Relaxed structures: NaLiNb2O6

Shear strain was applied to NaLiNb2O6 between [0001] and [11-20]. The strain is the decrease of the right angle between them, in hundredths of a radian. Indices refer to the conventional cell of the ordered crystal (R3). Only the atoms relaxed in the strained cells.

NaLiNb2O6 (R3), +0.75% shear strain between [0001] and [11-20], relaxed in PBEsol (VASP):
10
Lattice="-4.5894 2.6505 1.5402 -4.5994 -0.0172 -3.0804 -4.6094 -2.685 1.5402" pbc="T T T"
O -5.999 -0.438 -1.585
Nb -9.189 -2.695 -1.537
O -8.269 0.998 -1.257
O -8.271 -1.639 -0.276
Na -10.178 -0.037 0.001
Nb -6.929 -0.017 -0.002
Li -2.953 -0.001 0.001
O -6.001 1.555 0.436
O -6.014 -1.195 1.157
O -8.275 0.532 1.521

NaLiNb2O6 (R3), +1.5% shear strain between [0001] and [11-20], relaxed in PBEsol (VASP):
10
Lattice="-4.5794 2.6332 1.5402 -4.5994 -0.0345 -3.0804 -4.6194 -2.7022 1.5402" pbc="T T T"
O -5.993 -0.462 -1.582
Nb -9.199 -2.724 -1.534
O -8.267 0.96 -1.261
O -8.271 -1.675 -0.281
Na -10.178 -0.074 0.002
Nb -6.93 -0.035 -0.003
Li -2.952 -0.001 0.002
O -5.997 1.529 0.437
O -6.024 -1.222 1.162
O -8.278 0.495 1.519

NaLiNb2O6 (R3), +2.25% shear strain between [0001] and [11-20], relaxed in PBEsol (VASP):
10
Lattice="-4.5694 2.616 1.5402 -4.5994 -0.0517 -3.0804 -4.6294 -2.7195 1.5402" pbc="T T T"
O -5.987 -0.486 -1.578
Nb -9.208 -2.752 -1.532
O -8.264 0.922 -1.265
O -8.27 -1.711 -0.286
Na -10.178 -0.112 0.003
Nb -6.93 -0.053 -0.005
Li -2.95 0 0.002
O -5.995 1.503 0.438
O -6.033 -1.249 1.167
O -8.282 0.458 1.516
